Relaxed structures: YScPt2

In YScPt2, a fraction x of the Y atoms was replaced by La. Every composition used one cell of 16 atoms with 4 of these sites, and the atoms and the lattice relaxed.

YScPt2 (P4/mmm), relaxed in r2SCAN (VASP):
{"group": "P4/mmm", "cell": {"a": 3.386, "c": 6.786}, "sites": [["Pt", "2h", 0.5, 0.5, 0.2734], ["Sc", "1b", 0, 0, 0.5], ["Y", "1a", 0, 0, 0]]}

YScPt2 (P4/mmm), relaxed in PBEsol (VASP):
{"group": "P4/mmm", "cell": {"a": 3.352, "c": 6.735}, "sites": [["Pt", "2h", 0.5, 0.5, 0.273], ["Sc", "1b", 0, 0, 0.5], ["Y", "1a", 0, 0, 0]]}

LaY3Sc4Pt8 (I4/mmm), relaxed in PBEsol (VASP):
{"group": "I4/mmm", "cell": {"a": 6.738, "c": 13.574}, "sites": [["La", "2a", 0, 0, 0], ["Pt", "16m", 0.2425, 0.2425, 0.3613], ["Sc", "4d", 0, 0.5, 0.25], ["Sc", "4e", 0, 0, 0.2487], ["Y", "2b", 0, 0, 0.5], ["Y", "4c", 0, 0.5, 0]]}

LaYSc2Pt4 (P4/mmm), relaxed in r2SCAN (VASP):
{"group": "P4/mmm", "cell": {"a": 4.84, "c": 6.908}, "sites": [["La", "1a", 0, 0, 0], ["Pt", "4i", 0, 0.5, 0.2826], ["Sc", "1b", 0, 0, 0.5], ["Sc", "1d", 0.5, 0.5, 0.5], ["Y", "1c", 0.5, 0.5, 0]]}

LaYSc2Pt4 (P4/mmm), relaxed in PBEsol (VASP):
{"group": "P4/mmm", "cell": {"a": 4.781, "c": 6.862}, "sites": [["La", "1a", 0, 0, 0], ["Pt", "4i", 0, 0.5, 0.2822], ["Sc", "1b", 0, 0, 0.5], ["Sc", "1d", 0.5, 0.5, 0.5], ["Y", "1c", 0.5, 0.5, 0]]}

La3YSc4Pt8 (I4/mmm), relaxed in PBEsol (VASP):
{"group": "I4/mmm", "cell": {"a": 6.761, "c": 13.911}, "sites": [["La", "2a", 0, 0, 0], ["La", "4c", 0, 0.5, 0], ["Pt", "16m", 0.2396, 0.2396, 0.3568], ["Sc", "4d", 0, 0.5, 0.25], ["Sc", "4e", 0, 0, 0.2455], ["Y", "2b", 0, 0, 0.5]]}

LaScPt2 (P4/mmm), relaxed in r2SCAN (VASP):
{"group": "P4/mmm", "cell": {"a": 3.435, "c": 7.079}, "sites": [["La", "1a", 0, 0, 0], ["Pt", "2h", 0.5, 0.5, 0.2909], ["Sc", "1b", 0, 0, 0.5]]}

LaScPt2 (P4/mmm), relaxed in PBEsol (VASP):
{"group": "P4/mmm", "cell": {"a": 3.337, "c": 7.2}, "sites": [["La", "1a", 0, 0, 0], ["Pt", "2h", 0.5, 0.5, 0.2917], ["Sc", "1b", 0, 0, 0.5]]}
